Tetragonal Mg2In3As3 from first principles

Mg2In3As3 was built from Ca2In3As3 (P4mm; itself made from CaSn3 by substitution) by replacing Ca by Mg.

How was it computed?
Structure relaxed by PBEsol in the program VASP. Relaxed separately: the machine-learned potential PET-OMat-S.

Computing times, on virtual CPUs of a shared server
Method | k-points | One run
PBEsol (VASP) | 8×8×4 | 93 s on 1 CPU
PET-OMat-S | n/a | under 1 s on 1 CPU
One run is the wall time to compute the 8-atom cell from scratch, at fixed geometry with those k-points, plus any analysis of its bands, orbitals and charges, which differs between methods.

A machine-learned potential finds that this structure, once disturbed, distorts and gains at least 98 meV per atom. The density of states is a broadened average over interpolated bands, and can be 20% or more from the value at the Fermi level itself. In a related crystal, the density of states at E_F still moved on a denser k-mesh.

What does the calculation predict?
Property | Method and value
Formation energy (eV/atom) | PBEsol gives −0.021, PET-OMat-S gives −0.011
Volume per atom (Å³) | PBEsol gives 21.64, PET-OMat-S gives 22.41
Density of states at E_F (states/eV per atom) | PBEsol gives 0.37

It has no band gap in PBEsol, and the states at the Fermi level are mainly As p and In p.

What is known of its stability?
At 0 K, PET-OMat-S finds almost no stiffness against one strain.

Where are the atoms?
The crystal is tetragonal (P4mm). Its primitive cell in fractional coordinates:
a, b, c = 4.376, 4.376, 9.04 Å; α, β, γ = 90°, 90°, 90°
Mg 0 0 0.0492
Mg 0 0 0.476
As 0.5 0.5 0.9737
As 0.5 0 0.2582
As 0 0.5 0.2582
In 0.5 0.5 0.482
In 0.5 0 0.7514
In 0 0.5 0.7514